Bi4CoNi3O12 (P-1)

The starting structure is that of BiNiO3 (P-1), with the Ni on one of its sites replaced by Co.

Method
VASP relaxed the atoms and the lattice in PBE+U, with PBE PAW potentials (O, Co, Ni_pv, Bi), a 520 eV cutoff, Gaussian smearing of 0.05 eV, U = 3.32 eV on Co d, U = 6.2 eV on Ni d and 4×4×3 k-points along the computed cell's own vectors. r2SCAN was run once at that geometry, with no U, from the same starting spins. The spins are collinear and spin–orbit coupling is left out, so no moment has an orbital part. An atom's moment is the part within a sphere round it, so the atoms' moments needn't add up to the cell's. In a test, such moments on V to Ni lay typically 0.2 to 0.4 μB from measured ordered moments. In a test, a search of spin orders like the one below ended with antiparallel spins for three in four known antiferromagnets, and with parallel ones for seven in eight ferromagnets.

Computing times, on virtual CPUs of a shared server
Method | k-points | Work | Runs | Total CPU time
PBE+U (VASP) | 4×4×3 | 1 cell of 20 atoms, relaxed | 26 | 14 h
r2SCAN (VASP) | 4×4×3 | 1 cell of 20 atoms, fixed geometry | 1 | 51 min
A total includes any relaxation, mostly from another method's geometry, and further runs for band edges, spin states, other properties or references, whose cells and meshes can differ.

The PBE+U formation energy is against the pure elements, each relaxed by the same method but with no U on Co or Ni. It includes the fitted corrections of Wang et al. (2021) that the Materials Project uses: −0.687 eV for each O, −1.638 eV for each Co and −2.541 eV for each Ni. In a test on known compounds, such values lay typically 0.05 eV per atom from measured enthalpies, and over 0.18 in one case of ten. It doesn't show whether the crystal is stable against other compounds.

Results
Property | Method and value
Net spin moment of the 20-atom cell | PBE+U gives 1.00 μB, r2SCAN gives 1.00 μB
Formation energy | PBE+U gives −1.381 eV/atom
Volume | PBE+U gives 12.29 Å³ per atom

In PBE+U the state given has antiparallel spins that don't cancel, and a gap at the computed k-points. Its spins started with sizes of 4 μB on Co and 3 μB on Ni. The crystal was first relaxed from a start with parallel spins, and two other patterns of signs were then tried at that geometry. The lower lay 48 meV per atom of Co or Ni below the first state, so it was relaxed in its turn and is the one given. The first had parallel spins, with a net moment of 9.00 μB for this cell. An order that wasn't tried may lie lower. The same was done from low starting moments on Co and Ni, which ended 4 meV per atom higher, with up to 1.8 μB on Co or Ni. The relaxation kept the symmetry of the atoms and their starting spins. Any distortions of under 0.02 Å were then averaged out.

Structure
The crystal is triclinic (P-1). Its 20-atom cell in fractional coordinates:
a, b, c = 5.492, 5.725, 7.832 Å; α, β, γ = 91.96°, 90.5°, 92.4°
O 0.1397 0.5385 0.7445
O 0.8603 0.4615 0.2555
O 0.6082 0.9255 0.2416
O 0.3918 0.0745 0.7584
O 0.1663 0.8278 0.0286
O 0.8337 0.1722 0.9714
O 0.6877 0.668 0.9143
O 0.3123 0.332 0.0857
O 0.7868 0.2324 0.587
O 0.2132 0.7676 0.413
O 0.3266 0.3086 0.4562
O 0.6734 0.6914 0.5438
Co 0 0.5 0.5
Ni 0.5 0 0
Ni 0 0.5 0
Ni 0.5 0 0.5
Bi 0.9879 0.9423 0.7712
Bi 0.0121 0.0577 0.2288
Bi 0.4908 0.5597 0.279
Bi 0.5092 0.4403 0.721

Spin moments in μB, in the same order of atoms:
PBE+U: 0.02 0.02 −0.02 −0.02 0.00 0.00 −0.01 −0.01 0.02 0.02 0.00 0.00 2.68 1.76 −1.76 −1.74 0.00 0.00 0.00 0.00
r2SCAN: 0.02 0.02 −0.04 −0.04 0.00 0.00 −0.03 −0.03 0.03 0.03 −0.02 −0.02 2.68 1.60 −1.60 −1.60 0.00 0.00 −0.01 −0.01